Relaxed structures: TaNbS2Te2

The amount of Br in TaNbS2Te2 was varied, by putting it in place of one Te atom in cells of 24 and 12 atoms. In each cell the atoms and the lattice relaxed.

Br substituting for Te in TaNbS2Te2 (P-6m2), 12.5% Br, relaxed in PBE+D3(BJ):
{"group": "P3m1", "cell": {"a": 6.774, "c": 13.088}, "sites": [["Br", "1a", 0, 0, 0.3724], ["Nb", "1c", "2/3", "1/3", 0.5019], ["Nb", "3d", 0.1759, 0.3518, 0.499], ["S", "1c", "2/3", "1/3", 0.1154], ["S", "1c", "2/3", "1/3", 0.8832], ["S", "3d", 0.1661, 0.3321, 0.8817], ["S", "3d", 0.1661, 0.3322, 0.1175], ["Ta", "1a", 0, 0, 0.9997], ["Ta", "3d", 0.0042, 0.5021, 0.9994], ["Te", "1a", 0, 0, 0.6457], ["Te", "3d", 0.0011, 0.5006, 0.3445], ["Te", "3d", 0.5003, 0.0005, 0.6518]]}

Br substituting for Te in TaNbS2Te2 (P-6m2), 25% Br, relaxed in PBE+D3(BJ):
12
Lattice="3.3831 0 0 -1.6915 2.9298 0 0 0 25.8678" pbc="T T T"
Ta 0 0 0.093
S 0 1.953 1.634
Br 0 0 4.598
Nb 0 1.953 6.376
Te 0 0 8.314
S 0 1.953 11.333
Ta 0 0 12.87
S 0 1.953 14.41
Te 0 0 17.413
Nb 0 1.953 19.406
Te 0 0 21.402
S 0 1.953 24.425
